Relaxed structures: Na3Bi

One point defect at a time was put into Na3Bi: Na vacancy (next to 4 Bi and 4 Na); Bi vacancy. The perfect cell has 32 atoms. Its lattice was held, and the atoms relaxed.

A neutral Na vacancy (next to 4 Bi and 4 Na) in Na3Bi (Fm-3m), 32-atom cell, spin-polarized, relaxed in r2SCAN:
{"group": "F-43m", "cell": {"a": 15.211}, "sites": [["Bi", "16e", 0.1233, 0.1233, 0.6233], ["Bi", "16e", 0.1279, 0.1279, 0.1279], ["Na", "4a", 0, 0, 0], ["Na", "4b", 0, 0, 0.5], ["Na", "4c", 0.25, 0.25, 0.25], ["Na", "16e", 0.1215, 0.1215, 0.3785], ["Na", "16e", 0.164, 0.164, 0.836], ["Na", "24f", 0, 0, 0.2381], ["Na", "24g", 0.008, 0.25, 0.25]]}

A neutral Na vacancy (next to 4 Bi and 4 Na) in Na3Bi (Fm-3m), 32-atom cell, spin-polarized, relaxed in PBEsol:
{"group": "F-43m", "cell": {"a": 15.204}, "sites": [["Bi", "16e", 0.1231, 0.1231, 0.6231], ["Bi", "16e", 0.1279, 0.1279, 0.1279], ["Na", "4a", 0, 0, 0], ["Na", "4b", 0, 0, 0.5], ["Na", "4c", 0.25, 0.25, 0.25], ["Na", "16e", 0.1214, 0.1214, 0.3786], ["Na", "16e", 0.1637, 0.1637, 0.8363], ["Na", "24f", 0, 0, 0.2382], ["Na", "24g", 0.0079, 0.25, 0.25]]}

A neutral Bi vacancy in Na3Bi (Fm-3m), 32-atom cell, spin-polarized, relaxed in r2SCAN:
{"group": "Fm-3m", "cell": {"a": 15.211}, "sites": [["Bi", "4b", 0, 0, 0.5], ["Bi", "24d", 0, 0.25, 0.25], ["Na", "8c", 0.25, 0.25, 0.25], ["Na", "24e", 0, 0, 0.2642], ["Na", "32f", 0.1231, 0.1231, 0.1231], ["Na", "32f", 0.128, 0.128, 0.372]]}

A neutral Bi vacancy in Na3Bi (Fm-3m), 32-atom cell, spin-polarized, relaxed in PBEsol:
{"group": "Fm-3m", "cell": {"a": 15.204}, "sites": [["Bi", "4b", 0, 0, 0.5], ["Bi", "24d", 0, 0.25, 0.25], ["Na", "8c", 0.25, 0.25, 0.25], ["Na", "24e", 0, 0, 0.264], ["Na", "32f", 0.1235, 0.1235, 0.1235], ["Na", "32f", 0.1277, 0.1277, 0.3723]]}
